Relaxed structures: YMnO3

In YMnO3, the spins of the Mn atoms were started parallel, alternating in sign from one plane of Mn to the next, or absent. The atoms, the lattice and the sizes of the moments relaxed in each state.

YMnO3 (P63/mmc), spins ferromagnetic, unstable to distortion according to a learned potential, relaxed in PBEsol (VASP):
{"group": "P6_3/mmc", "cell": {"a": 3.565, "c": 11.172}, "sites": [["Mn", "2c", "1/3", "2/3", 0.25], ["O", "2b", 0, 0, 0.25], ["O", "4f", "1/3", "2/3", 0.0841], ["Y", "2a", 0, 0, 0]]}

YMnO3 (P63/mmc), spins alternating (0001) planes, relaxed in PBEsol (VASP):
{"group": "P6_3/mmc", "cell": {"a": 3.565, "c": 11.167}, "sites": [["Mn", "2d", "1/3", "2/3", 0.75], ["O", "2b", 0, 0, 0.25], ["O", "4f", "1/3", "2/3", 0.5841], ["Y", "2a", 0, 0, 0]]}

YMnO3 (P63/mmc), no spin, relaxed in PBEsol (VASP):
{"group": "P6_3/mmc", "cell": {"a": 3.352, "c": 12.004}, "sites": [["Mn", "2c", "1/3", "2/3", 0.25], ["O", "2b", 0, 0, 0.25], ["O", "4f", "1/3", "2/3", 0.0906], ["Y", "2a", 0, 0, 0]]}
